Computed properties of Sn2TeS2Se (Cm)

This crystal was built from Sn2S3Se (Cm; itself made from SnS2 by substitution) by replacing 33.3% of the S by Te in an ordered pattern.

Method
PBE+D3(BJ): plane-wave DFT (GPAW), gave the structure

Computing times, on virtual CPUs of a shared server
Method | k-points | One run
PBE+D3(BJ) (GPAW) | 10×6×10 | 2.4 min on 8 CPUs
r2SCAN (VASP) | 10×6×10 | not given
One run is the wall time to compute the 6-atom cell from scratch, at fixed geometry with those k-points, plus any analysis of its bands, orbitals and charges, which differs between methods.

The density of states is a broadened average over interpolated bands, and can be 20% or more from the value at the Fermi level itself. The formation energy's elemental references include the S8 molecule.

Structure
data_Sn2TeS2Se
_symmetry_space_group_name_H-M 'Cm'
_symmetry_Int_Tables_number 8
_cell_length_a 13.715
_cell_length_b 3.838
_cell_length_c 6.589
_cell_angle_alpha 90
_cell_angle_beta 118.65
_cell_angle_gamma 90
loop_
_atom_site_label
_atom_site_fract_x
_atom_site_fract_y
_atom_site_fract_z
Te1 0.8492 0 0.1779
S1 0.1224 0 0.7865
S2 0.3854 0 0.7195
Se1 0.6371 0 0.3095
Sn1 0.0051 0 0.9993
Sn2 0.5008 0 0.5073

Properties
Method | Formation energy (eV/atom) | Volume per atom (Å³) | Density of states within 0.4 eV of E_F (states/eV per atom)
PBE+D3(BJ) | −0.370 | 25.36 | 0.18

It has no band gap in PBE+D3(BJ).